Crystal record: Mn2HgGa (P4/mmm)

Mn2HgGa was built from Mn2ZnGa (P4/mmm) by replacing Zn by Hg.

Structure relaxed by PBEsol in the program VASP. Also run on that structure: MS-B86bl (VASP). Relaxed separately: the machine-learned potential PET-OMat-S and r2SCAN (GPAW).

Computing times, on virtual CPUs of a shared AMD EPYC server
Method | k-points | One run
PBEsol (VASP) | 10×10×11 | not given
MS-B86bl (VASP) | 10×10×11 | not given
r2SCAN (GPAW) | 10×10×11 | 4.4 min on 8 CPUs
PET-OMat-S | n/a | under 1 s on 1 CPU
PBEsol+DMFT (w2dynamics) | 16×16×16 | not given
One run is the wall time to compute the 4-atom cell from scratch, at fixed geometry with those k-points, plus any analysis of its bands, orbitals and charges, which differs between methods. DMFT's k-points and times are for primitive cells, which can have fewer atoms, and one run covers its bands and all the iterations of its loop.

The formation energy's elemental references include antiferromagnetic fcc Mn. The Fermi velocity is from interpolated bands, which at times puts it 10 to 20% too low. MS-B86bl is a meta-GGA “made simple”, meant for molecules on metals. The density of states is a broadened average over interpolated bands, and can be 20% or more from the value at the Fermi level itself. Bulk Mn2HgGa was computed with parallel spins. At its relaxed geometry under PBEsol, the lower of two antiparallel starts ends about 55 meV per magnetic atom higher, and no other order was tried.

Property | PBEsol | PET-OMat-S | MS-B86bl | r2SCAN
Formation energy (eV/atom) | 0.165 | 0.163 | n/a | n/a
Spin moment per atom (μB) | 1.39 | n/a | 1.55 | 1.99
Volume per atom (Å³) | 14.66 | 15.63 | n/a | n/a
Bulk modulus (GPa) | n/a | 75 | n/a | n/a
Density of states at E_F (states/eV per atom) | 0.63 | n/a | 0.62 | 0.42
Mean Fermi velocity (10⁵ m/s) | 3.6 | n/a | 3.9 | 6.0

It has no band gap in PBEsol, and the states at the Fermi level are mainly Mn d. Dynamical mean-field theory (PBEsol+DMFT in w2dynamics; U = 6 eV and J = 0.76 eV on Mn d) describes the paramagnet at 600 K. Such results depend on U and J. The paramagnet is a bad metal, in which d electrons of Mn scatter too strongly to form quasiparticles, so it has no mass enhancement. It has unscreened d moments of up to 3.2 μB.

At 0 K, PET-OMat-S finds no imaginary vibration in a supercell of 32 atoms. In PBEsol it is unstable against its elements.

data_Mn2HgGa
_symmetry_space_group_name_H-M 'P4/mmm'
_symmetry_Int_Tables_number 123
_cell_length_a 3.938
_cell_length_b 3.938
_cell_length_c 3.781
_cell_angle_alpha 90
_cell_angle_beta 90
_cell_angle_gamma 90
loop_
_atom_site_label
_atom_site_fract_x
_atom_site_fract_y
_atom_site_fract_z
Mn1 0 0.5 0.5
Hg1 0 0 0
Ga1 0.5 0.5 0